Relaxed structures: InP

In InP, one In atom in 16 was replaced by Mo, Sb or Bi. All runs used one cell of 32 atoms, in which the atoms and the lattice relaxed.

Mo substituting for In in InP (F-43m), 1 in 16, spin-polarized, relaxed in r2SCAN:
{"group": "I-43m", "cell": {"a": 11.766}, "sites": [["In", "6b", 0, 0, 0.5], ["In", "24g", 0, 0.2482, 0.7518], ["Mo", "2a", 0, 0, 0], ["P", "8c", 0.1162, 0.1162, 0.8838], ["P", "24g", 0.1247, 0.3741, 0.6259]]}

Mo substituting for In in InP (F-43m), 1 in 16, spin-polarized, relaxed in PBEsol:
{"group": "I-43m", "cell": {"a": 11.705}, "sites": [["In", "6b", 0, 0, 0.5], ["In", "24g", 0.0002, 0.248, 0.752], ["Mo", "2a", 0, 0, 0], ["P", "8c", 0.1154, 0.1154, 0.8846], ["P", "24g", 0.1248, 0.3741, 0.6259]]}

Sb substituting for In in InP (F-43m), 1 in 16, relaxed in r2SCAN:
{"group": "I-43m", "cell": {"a": 11.873}, "sites": [["In", "6b", 0, 0, 0.5], ["In", "24g", 0.0003, 0.252, 0.252], ["P", "8c", 0.1317, 0.1317, 0.8683], ["P", "24g", 0.124, 0.124, 0.3747], ["Sb", "2a", 0, 0, 0]]}

Sb substituting for In in InP (F-43m), 1 in 16, relaxed in PBEsol:
{"group": "I-43m", "cell": {"a": 11.815}, "sites": [["In", "6b", 0, 0, 0.5], ["In", "24g", 0.0005, 0.252, 0.252], ["P", "8c", 0.1312, 0.1312, 0.8688], ["P", "24g", 0.1241, 0.1241, 0.3748], ["Sb", "2a", 0, 0, 0]]}

Bi substituting for In in InP (F-43m), 1 in 16, relaxed in r2SCAN:
{"group": "I-43m", "cell": {"a": 11.888}, "sites": [["Bi", "2a", 0, 0, 0], ["In", "6b", 0, 0, 0.5], ["In", "24g", 0.0001, 0.2527, 0.2527], ["P", "8c", 0.1343, 0.1343, 0.8657], ["P", "24g", 0.1236, 0.1236, 0.3745]]}

Bi substituting for In in InP (F-43m), 1 in 16, relaxed in PBEsol:
{"group": "I-43m", "cell": {"a": 11.83}, "sites": [["Bi", "2a", 0, 0, 0], ["In", "6b", 0, 0, 0.5], ["In", "24g", 0.0003, 0.2526, 0.2526], ["P", "8c", 0.1341, 0.1341, 0.8659], ["P", "24g", 0.1237, 0.1237, 0.3746]]}
